Relaxed structures: CuSn4

Films of CuSn4 with (101) faces were cut to different thicknesses. Each has the bulk's composition, and bare surfaces. The in-plane lattice was held at the bulk's, and all atoms relaxed.

CuSn4 (P4/nbm), relaxed in r2SCAN+SOC (our DFT code):
{"group": "P4/nbm", "origin": 2, "cell": {"a": 6.326, "c": 6.047}, "sites": [["Cu", "2a", 0.25, 0.25, 0], ["Sn", "8m", 0.0556, 0.5556, 0.2616]]}

CuSn4 (P4/nbm), relaxed in LDA (SIESTA):
{"group": "P4/nbm", "origin": 2, "cell": {"a": 6.266, "c": 5.865}, "sites": [["Cu", "2a", 0.25, 0.25, 0], ["Sn", "8m", 0.0684, 0.5684, 0.2609]]}

The (101) surface of CuSn4 (P4/nbm), 4.3 Å film, relaxed in r2SCAN (our DFT code):
10
Lattice="6.3229 0 0 0 8.7399 0 0 0 15.836" pbc="T T F"
Sn 2.004 5.963 6.39
Sn 5.421 6.982 6.796
Sn 4.682 2.502 6.884
Cu 6.19 4.539 7.434
Sn 1.877 2.941 7.468
Cu 3.294 7.127 8.402
Sn 1.284 8.725 8.368
Sn 4.802 0.424 8.952
Sn 4.063 4.684 9.04
Sn 1.157 5.703 9.446

The (101) surface of CuSn4 (P4/nbm), 4.3 Å film, relaxed in PBEsol (our DFT code):
10
Lattice="6.2982 0 0 0 8.6185 0 0 0 15.836" pbc="T T F"
Sn 2.045 5.92 6.413
Sn 4.701 2.422 6.828
Sn 5.371 6.917 6.826
Cu 6.174 4.481 7.342
Sn 1.885 2.888 7.462
Sn 1.264 8.616 8.374
Cu 3.273 7.023 8.494
Sn 4.747 0.464 9.008
Sn 4.076 4.587 9.01
Sn 1.104 5.585 9.423

The (101) surface of CuSn4 (P4/nbm), 4.3 Å film, relaxed in r2SCAN+SOC (our DFT code):
10
Lattice="6.3258 0 0 0 8.7504 0 0 0 15.836" pbc="T T F"
Sn 1.994 5.957 6.387
Sn 5.423 6.981 6.796
Sn 4.683 2.514 6.894
Sn 1.884 2.942 7.485
Cu 6.199 4.541 7.455
Cu 3.289 7.139 8.381
Sn 1.279 8.738 8.351
Sn 4.805 0.416 8.942
Sn 4.066 4.699 9.04
Sn 1.169 5.723 9.449

The (101) surface of CuSn4 (P4/nbm), 4.3 Å film, relaxed in LDA (SIESTA):
10
Lattice="6.2661 0 0 0 8.5849 0 0 0 15.836" pbc="T T F"
Sn 2.029 5.88 6.398
Sn 4.67 2.422 6.839
Sn 5.347 6.899 6.803
Cu 6.141 4.468 7.363
Sn 1.875 2.863 7.476
Sn 1.258 0.012 8.36
Cu 3.258 6.991 8.473
Sn 4.729 0.453 8.997
Sn 4.052 4.56 9.033
Sn 1.104 5.579 9.438

The (101) surface of CuSn4 (P4/nbm), 6.4 Å film, relaxed in r2SCAN (our DFT code):
15
Lattice="6.3229 0 0 0 8.7399 0 0 0 17.9857" pbc="T T F"
Sn 4.47 3.724 6.085
Sn 2.253 5.903 6.726
Sn 5.176 6.791 6.997
Sn 2.024 2.697 7.459
Cu 0.167 4.504 7.519
Sn 1.269 8.616 8.182
Sn 4.407 0.796 8.845
Cu 3.315 7 8.993
Sn 4.407 4.463 9.141
Sn 1.269 5.383 9.804
Cu 0.167 0.756 10.467
Sn 2.024 2.563 10.527
Sn 5.176 7.209 10.989
Sn 2.253 8.097 11.26
Sn 4.47 1.535 11.901

The (101) surface of CuSn4 (P4/nbm), 6.4 Å film, relaxed in PBEsol (our DFT code):
15
Lattice="6.2982 0 0 0 8.6185 0 0 0 17.9857" pbc="T T F"
Sn 4.536 3.355 6.33
Sn 2.297 5.717 6.727
Sn 5.182 6.685 7.126
Sn 1.894 2.603 7.477
Cu 0.15 4.46 7.634
Sn 1.263 8.398 8.147
Sn 4.371 0.869 8.694
Cu 3.294 6.902 8.993
Sn 4.371 4.318 9.291
Sn 1.263 5.407 9.839
Cu 0.15 0.726 10.352
Sn 1.894 2.583 10.508
Sn 5.182 7.12 10.86
Sn 2.297 8.088 11.258
Sn 4.536 1.832 11.656

The (101) surface of CuSn4 (P4/nbm), 6.4 Å film, relaxed in r2SCAN+SOC (our DFT code):
15
Lattice="6.3258 0 0 0 8.7504 0 0 0 17.9857" pbc="T T F"
Sn 4.472 3.715 6.103
Sn 2.267 5.892 6.734
Sn 5.185 6.799 7.016
Sn 2.013 2.691 7.463
Cu 0.167 4.511 7.528
Sn 1.268 8.616 8.176
Sn 4.405 0.796 8.837
Cu 3.313 7.008 8.993
Sn 4.405 4.47 9.149
Sn 1.268 5.4 9.81
Cu 0.167 0.755 10.458
Sn 2.013 2.575 10.523
Sn 5.185 7.217 10.97
Sn 2.267 8.124 11.252
Sn 4.472 1.551 11.883

The (101) surface of CuSn4 (P4/nbm), 6.4 Å film, relaxed in LDA (SIESTA):
15
Lattice="6.2661 0 0 0 8.5849 0 0 0 17.9857" pbc="T T F"
Sn 4.545 3.252 6.418
Sn 2.272 5.69 6.714
Sn 5.129 6.651 7.046
Sn 1.842 2.572 7.488
Cu 0.153 4.471 7.696
Sn 1.27 8.336 8.088
Sn 4.368 0.843 8.637
Cu 3.307 6.876 8.993
Sn 4.368 4.323 9.349
Sn 1.27 5.415 9.897
Cu 0.153 0.696 10.29
Sn 1.842 2.594 10.497
Sn 5.129 7.1 10.94
Sn 2.272 8.061 11.271
Sn 4.545 1.914 11.567

The (101) surface of CuSn4 (P4/nbm), 8.6 Å film, relaxed in r2SCAN (our DFT code):
20
Lattice="6.3229 0 0 0 8.7399 0 0 0 20.1355" pbc="T T F"
Sn 4.709 2.681 6.695
Sn 1.862 6.501 6.735
Sn 4.868 6.977 6.827
Sn 1.825 2.925 7.326
Cu 6.294 4.751 7.285
Sn 1.206 0.148 8.386
Sn 4.59 0.569 8.782
Sn 4.255 4.706 8.955
Cu 3.113 7.09 9.247
Sn 1.127 5.221 9.658
Sn 2.035 2.372 10.478
Cu 0.049 0.503 10.889
Sn 5.229 2.887 11.18
Sn 4.894 7.024 11.353
Sn 1.956 7.445 11.75
Sn 1.336 4.668 12.81
Cu 3.19 2.841 12.851
Sn 4.616 0.616 13.308
Sn 1.299 1.092 13.401
Sn 4.775 4.911 13.44

The (101) surface of CuSn4 (P4/nbm), 8.6 Å film, relaxed in PBEsol (our DFT code):
20
Lattice="6.2982 0 0 0 8.6185 0 0 0 20.1355" pbc="T T F"
Sn 4.712 2.569 6.692
Sn 1.88 6.34 6.762
Sn 4.888 6.93 6.916
Sn 1.795 2.851 7.335
Cu 6.225 4.658 7.306
Sn 1.085 0.079 8.403
Sn 4.443 0.648 8.924
Sn 4.147 4.57 8.923
Cu 3.092 6.977 9.232
Sn 1.051 5.174 9.682
Sn 2.099 2.313 10.453
Cu 0.057 0.51 10.903
Sn 5.301 2.918 11.213
Sn 5.005 6.839 11.211
Sn 2.064 7.409 11.732
Cu 3.222 2.829 12.83
Sn 1.354 4.636 12.801
Sn 4.56 0.558 13.219
Sn 1.27 1.147 13.374
Sn 4.735 4.918 13.443

The (101) surface of CuSn4 (P4/nbm), 8.6 Å film, relaxed in r2SCAN+SOC (our DFT code):
20
Lattice="6.3258 0 0 0 8.7504 0 0 0 20.1355" pbc="T T F"
Sn 4.708 2.687 6.703
Sn 1.861 6.508 6.736
Sn 4.865 6.978 6.821
Sn 1.827 2.931 7.336
Cu 6.297 4.757 7.287
Sn 1.212 0.149 8.383
Sn 4.601 0.56 8.776
Sn 4.262 4.718 8.962
Cu 3.113 7.101 9.248
Sn 1.131 5.229 9.658
Sn 2.032 2.373 10.478
Cu 0.05 0.501 10.888
Sn 5.227 2.884 11.174
Sn 4.887 7.042 11.36
Sn 1.951 7.453 11.753
Cu 3.191 2.845 12.848
Sn 1.336 4.671 12.8
Sn 4.623 0.624 13.314
Sn 1.302 1.093 13.399
Sn 4.781 4.915 13.433

The (101) surface of CuSn4 (P4/nbm), 8.6 Å film, relaxed in LDA (SIESTA):
20
Lattice="6.2661 0 0 0 8.5849 0 0 0 20.1355" pbc="T T F"
Sn 4.683 2.571 6.707
Sn 1.874 6.325 6.75
Sn 4.856 6.906 6.904
Sn 1.783 2.836 7.318
Cu 6.201 4.651 7.338
Sn 1.091 0.083 8.383
Sn 4.448 0.63 8.911
Sn 4.132 4.569 8.948
Cu 3.064 6.966 9.234
Sn 1.049 5.165 9.711
Sn 2.084 2.293 10.424
Cu 0.069 0.492 10.902
Sn 5.267 2.889 11.188
Sn 4.951 6.828 11.224
Sn 2.042 7.375 11.753
Cu 3.198 2.807 12.798
Sn 1.35 4.622 12.817
Sn 4.543 0.552 13.232
Sn 1.259 1.133 13.386
Sn 4.716 4.887 13.429
